CaCu3Mn4O12 (Im-3)

The starting structure is Materials Project mp-510570.

VASP relaxed the atoms and the lattice in PBE+U, with PBE PAW potentials (O, Ca_pv, Mn_pv, Cu), a 520 eV cutoff, Gaussian smearing of 0.05 eV, U = 3.9 eV on Mn d and 4×4×4 k-points along the computed cell's own vectors. r2SCAN was run once at that geometry, with no U, from the same starting spins. The spins are collinear and spin–orbit coupling is left out, so no moment has an orbital part. An atom's moment is the part within a sphere round it, so the atoms' moments needn't add up to the cell's. In a test, such moments on V to Ni lay typically 0.2 to 0.4 μB from measured ordered moments. In a test, a search of spin orders like the one below ended with antiparallel spins for three in four known antiferromagnets, and with parallel ones for seven in eight ferromagnets.

Computing times, on virtual CPUs of a shared Intel Xeon server
Method | k-points | Work | Runs | Total CPU time
PBE+U (VASP) | 4×4×4 | 1 cell of 20 atoms, relaxed | 5 | 78 min
r2SCAN (VASP) | 4×4×4 | 1 cell of 20 atoms, fixed geometry | 1 | 18 min
A total includes any relaxation, mostly from another method's geometry, and further runs for band edges, spin states, other properties or references, whose cells and meshes can differ.

In a metal, r2SCAN tends to overstate moments. The PBE+U formation energy is against the pure elements, each relaxed by the same method but with no U on Mn. It includes the fitted corrections of Wang et al. (2021) that the Materials Project uses: −0.687 eV for each O and −1.668 eV for each Mn. In a test on known compounds, such values lay typically 0.05 eV per atom from measured enthalpies, and over 0.18 in one case of ten. It doesn't show whether the crystal is stable against other compounds.

The crystal is cubic (Im-3). Its 20-atom cell in POSCAR format:
CaCu3Mn4O12
1.0
-3.6997 3.6997 3.6997
3.6997 -3.6997 3.6997
3.6997 3.6997 -3.6997
O Ca Mn Cu
12 1 4 3
Direct
0.1716 0.8625 0.6909
0.1716 0.4807 0.3091
0.8284 0.5193 0.6909
0.3091 0.1716 0.4807
0.8625 0.6909 0.1716
0.1375 0.3091 0.8284
0.3091 0.8284 0.1375
0.4807 0.3091 0.1716
0.8284 0.1375 0.3091
0.6909 0.1716 0.8625
0.6909 0.8284 0.5193
0.5193 0.6909 0.8284
0 0 0
0.5 0.5 0.5
0 0.5 0
0 0 0.5
0.5 0 0
0.5 0.5 0
0.5 0 0.5
0 0.5 0.5

Spin moments in μB, in the same order of atoms:
PBE+U: −0.06 −0.06 −0.06 −0.06 −0.06 −0.06 −0.06 −0.06 −0.06 −0.06 −0.06 −0.06 0.00 3.70 3.70 3.70 3.70 0.16 0.16 0.16
r2SCAN: 0.01 0.01 0.01 0.01 0.01 0.01 0.01 0.01 0.01 0.01 0.01 0.01 0.00 3.33 3.33 3.33 3.33 0.38 0.38 0.38

Property | Method and value
Net spin moment of the 20-atom cell | PBE+U gives 14.90 μB, r2SCAN gives 15.00 μB
Formation energy | PBE+U gives −1.726 eV/atom
Volume | PBE+U gives 10.13 Å³ per atom

In PBE+U the state given has parallel spins, and no gap or one of under 0.1 eV. Its spins started with sizes of 5 μB on Mn and 1 μB on Cu. The crystal was first relaxed from a start with parallel spins, and two other patterns of signs were then tried at that geometry. The first state is the one given. The nearest other had antiparallel spins that don't cancel, with a net moment of 6.29 μB for this cell, and lay 101 meV per atom of Mn above it. An order that wasn't tried may lie lower. The relaxation kept the symmetry of the atoms and their starting spins. Any distortions of under 0.02 Å were then averaged out.

The measured lattice constant a is 7.241 Å (Chenavas et al., 1975), while PBE+U gives 7.399 Å.